Relaxed structures: Fe3Ga

In Fe3Ga, every Ga atom was replaced by Al or Si. Each began in the structure of Fe3Ga, and the atoms and the lattice relaxed within its symmetry.

Fe3Ga (Fm-3m), spin-polarized, relaxed in PBEsol (GPAW):
{"group": "Fm-3m", "cell": {"a": 5.698}, "sites": [["Fe", "4b", 0, 0, 0.5], ["Fe", "8c", 0.25, 0.25, 0.25], ["Ga", "4a", 0, 0, 0]]}

Fe3Ga (Fm-3m), spin-polarized, relaxed in AM05 (VASP):
{"group": "Fm-3m", "cell": {"a": 5.66}, "sites": [["Fe", "4b", 0, 0, 0.5], ["Fe", "8c", 0.25, 0.25, 0.25], ["Ga", "4a", 0, 0, 0]]}

Fe3Al (Fm-3m), spin-polarized, relaxed in AM05 (VASP):
{"group": "Fm-3m", "cell": {"a": 5.66}, "sites": [["Al", "4a", 0, 0, 0], ["Fe", "4b", 0, 0, 0.5], ["Fe", "8c", 0.25, 0.25, 0.25]]}

Fe3Si (Fm-3m), spin-polarized, relaxed in PBEsol (GPAW):
{"group": "Fm-3m", "cell": {"a": 5.557}, "sites": [["Fe", "4b", 0, 0, 0.5], ["Fe", "8c", 0.25, 0.25, 0.25], ["Si", "4a", 0, 0, 0]]}

Fe3Si (Fm-3m), spin-polarized, relaxed in AM05 (VASP):
{"group": "Fm-3m", "cell": {"a": 5.526}, "sites": [["Fe", "4b", 0, 0, 0.5], ["Fe", "8c", 0.25, 0.25, 0.25], ["Si", "4a", 0, 0, 0]]}

Fe3Si (Fm-3m), held on the lattice of Fe3Ga, spin-polarized, relaxed in PBEsol (GPAW):
{"group": "Fm-3m", "cell": {"a": 5.698}, "sites": [["Fe", "4b", 0, 0, 0.5], ["Fe", "8c", 0.25, 0.25, 0.25], ["Si", "4a", 0, 0, 0]]}

Fe3Si (Fm-3m), held on the lattice of Fe3Ga, spin-polarized, relaxed in AM05 (VASP):
{"group": "Fm-3m", "cell": {"a": 5.661}, "sites": [["Fe", "4b", 0, 0, 0.5], ["Fe", "8c", 0.25, 0.25, 0.25], ["Si", "4a", 0, 0, 0]]}
